Relaxed structures: MgGaN

Films of MgGaN with (100) faces were cut to different thicknesses. Each has the bulk's composition, and bare surfaces. Indices refer to the conventional cell of the ordered crystal (P4/nmm). The in-plane lattice was held at the bulk's, and all atoms relaxed.

The (100) surface of MgGaN (P4/nmm), 4.8 Å film, relaxed in PBEsol (VASP):
9
Lattice="3.1672 0 0 0 7.4507 0 0 0 16.1672" pbc="T T F"
Ga 0 6.643 6.19
N 0 4.89 6.619
Mg 0 2.912 6.732
Ga 1.584 0.519 8.084
N 1.584 2.461 8.084
Mg 1.584 4.944 8.084
Mg 0 2.912 9.435
N 0 4.89 9.549
Ga 0 6.643 9.978

The (100) surface of MgGaN (P4/nmm), 6.3 Å film, relaxed in PBEsol (VASP):
12
Lattice="3.1672 0 0 0 7.4507 0 0 0 17.7508" pbc="T T F"
Ga 0 6.652 6.241
Mg 0 2.954 6.736
N 0 4.927 6.768
Ga 1.584 0.587 7.926
N 1.584 2.488 7.951
Mg 1.584 4.832 8.125
Mg 0 2.619 9.626
N 0 4.963 9.8
Ga 0 6.864 9.824
N 1.584 2.523 10.983
Mg 1.584 4.497 11.015
Ga 1.584 0.799 11.509

The (100) surface of MgGaN (P4/nmm), 7.9 Å film, relaxed in PBEsol (VASP):
15
Lattice="3.1672 0 0 0 7.4507 0 0 0 19.3344" pbc="T T F"
Ga 0 6.648 6.299
N 0 4.897 6.688
Mg 0 2.929 6.776
Ga 1.584 0.589 7.873
N 1.584 2.486 8.049
Mg 1.584 4.807 8.108
Mg 0 2.747 9.667
N 0 4.912 9.667
Ga 0 6.796 9.667
Mg 1.584 4.807 11.226
N 1.584 2.486 11.286
Ga 1.584 0.589 11.462
Mg 0 2.929 12.558
N 0 4.897 12.646
Ga 0 6.648 13.036
